Relaxed structures: KAgOsCl6

In KAgOsCl6, one Cl atom in 18 was replaced by Se or I. All runs used one cell of 27 atoms, in which the atoms and the lattice relaxed.

KAgOsCl6 (P312), spin-polarized, relaxed in r2SCAN (our DFT code):
{"group": "P312", "cell": {"a": 6.732, "c": 6.569}, "sites": [["Ag", "1d", "1/3", "2/3", 0.5], ["Cl", "6l", 0.3857, 0.0442, 0.7035], ["K", "1a", 0, 0, 0], ["Os", "1f", "2/3", "1/3", 0.5]]}

KAgOsCl6 (P312), spin-polarized, relaxed in PBEsol (our DFT code):
{"group": "P312", "cell": {"a": 6.642, "c": 6.57}, "sites": [["Ag", "1d", "1/3", "2/3", 0.5], ["Cl", "6l", 0.3854, 0.0405, 0.7012], ["K", "1a", 0, 0, 0], ["Os", "1f", "2/3", "1/3", 0.5]]}

KAgOsCl6 (P312), spin-polarized, relaxed in LDA (SIESTA) (doubtful: it relaxed to a cell whose proportions differ from the given one's by over 8%):
{"group": "P312", "cell": {"a": 6.645, "c": 5.848}, "sites": [["Ag", "1d", "1/3", "2/3", 0.5], ["Cl", "6l", 0.3928, 0.0387, 0.7273], ["K", "1a", 0, 0, 0], ["Os", "1f", "2/3", "1/3", 0.5]]}

Se substituting for Cl in KAgOsCl6 (P312), 1 in 18, spin-polarized, relaxed in r2SCAN (our DFT code):
27
Lattice="6.7017 -0.0343 6.4869 -3.4626 5.7732 6.5684 -3.4358 -5.7926 6.6029" pbc="T T T"
Cl -1.177 -2.274 4.612
Se 2.656 0.053 4.676
Cl -1.574 2.035 4.755
K -0.17 -0.071 6.563
K -3.386 -5.712 6.662
Cl 1.417 1.992 8.326
Cl 0.754 -2.276 8.455
Cl 4.224 0.13 8.528
Cl -2.468 0.347 8.566
Cl -2.34 3.69 8.727
Cl -2.2 -3.786 8.764
Ag 3.146 -2.008 9.59
Os 3.292 1.926 9.763
Os -0.144 -4.069 9.878
Os -3.483 1.982 9.853
Ag -0.036 3.716 9.859
Ag -3.306 -1.908 10.257
Cl 2.06 -4.062 10.821
Cl 2.302 3.688 10.945
Cl -4.605 0.226 10.965
Cl 2.25 0.365 11.112
Cl -0.86 -2.336 11.339
Cl -1.718 1.942 11.379
K -0.185 -0.037 13.321
Cl -2.934 0.235 14.709
Cl 1.49 2.136 14.753
Cl 1.002 -2.418 14.982

Se substituting for Cl in KAgOsCl6 (P312), 1 in 18, spin-polarized, relaxed in PBEsol (our DFT code):
27
Lattice="6.5569 -0.0118 6.5319 -3.3799 5.7005 6.6254 -3.3869 -5.7336 6.655" pbc="T T T"
K 0.017 0.016 0.06
Cl -1.223 -2.143 4.594
Se 2.495 0.028 4.606
Cl -1.388 1.913 4.558
K -0.215 -0.086 6.659
Cl 4.01 0.136 8.467
Cl 1.274 1.982 8.524
Cl 0.802 -2.189 8.633
Cl -2.101 -3.709 8.66
Cl -2.304 0.313 8.85
Cl -2.309 3.636 8.844
Ag 3.11 -1.984 9.75
Os 3.241 1.881 9.796
Os -0.173 -3.993 9.924
Os -3.399 1.975 10.023
Ag -0.011 3.72 9.957
Ag -3.38 -1.856 10.054
Cl 1.909 -3.963 11.03
Cl 2.324 3.6 11.065
Cl -4.442 0.249 11.188
Cl 2.301 0.296 11.192
Cl -1.062 -2.363 11.363
Cl -1.676 2.112 11.553
K -0.135 -0.038 13.226
Cl -2.722 0.237 14.917
Cl 1.413 1.978 15.003
Cl 0.912 -2.332 15.067

I substituting for Cl in KAgOsCl6 (P312), 1 in 18, spin-polarized, relaxed in r2SCAN (our DFT code):
27
Lattice="6.6355 0.0268 6.3269 -3.4902 5.8304 6.5203 -3.6012 -5.9686 6.5859" pbc="T T T"
K 0.029 0.007 0.112
I 2.159 0.228 4.515
Cl -0.856 -2.24 4.589
Cl -1.503 1.884 4.669
K -0.475 -0.066 7.07
Cl -1.947 -3.75 8.141
Cl 1.077 -2.444 8.243
Cl 4.059 0.376 8.226
Cl 1.317 2.238 8.237
Cl -2.693 3.228 8.193
Cl -3.237 -0.028 8.31
Os -0.153 -3.956 9.608
Os 3.223 2.005 9.637
Os -3.705 1.805 9.726
Ag -0.281 3.809 9.705
Ag 3.233 -1.883 9.905
Ag -3.605 -2.179 10.031
Cl -1.116 -2.135 10.809
Cl -1.585 1.657 10.764
Cl 2.181 0.27 10.884
Cl 1.635 -3.908 11.09
Cl 2.245 3.549 11.058
Cl -4.556 0.277 11.246
K -0.212 -0.06 12.992
Cl -2.751 0.095 14.906
Cl 0.706 -2.302 15.001
Cl 0.886 2.076 14.963

I substituting for Cl in KAgOsCl6 (P312), 1 in 18, spin-polarized, relaxed in PBEsol (our DFT code):
27
Lattice="6.4598 0.0116 6.4242 -3.4584 5.7951 6.6703 -3.5078 -5.8577 6.7031" pbc="T T T"
K -0.02 -0.003 0.053
Cl -0.955 -2.209 4.596
Cl -1.408 1.991 4.67
I 2.326 0.125 4.77
K -0.509 -0.049 6.859
Cl 0.82 -2.297 8.486
Cl -2.993 0.101 8.547
Cl 3.972 0.253 8.48
Cl 1.176 2.033 8.509
Cl -2.548 3.384 8.522
Cl -2.125 -3.807 8.599
Os 3.115 1.946 9.807
Os -0.196 -3.88 9.888
Ag 3.069 -1.852 9.883
Os -3.625 1.869 9.921
Ag -0.253 3.79 9.862
Ag -3.562 -1.976 10.101
Cl -1.64 1.76 11.107
Cl 2.146 3.576 11.13
Cl 1.728 -3.758 11.179
Cl -1.163 -2.173 11.156
Cl 2.213 0.285 11.17
Cl -4.577 0.268 11.299
K -0.29 -0.039 13.25
Cl 0.883 2.107 15.12
Cl 0.611 -2.321 15.162
Cl -2.782 0.212 15.243
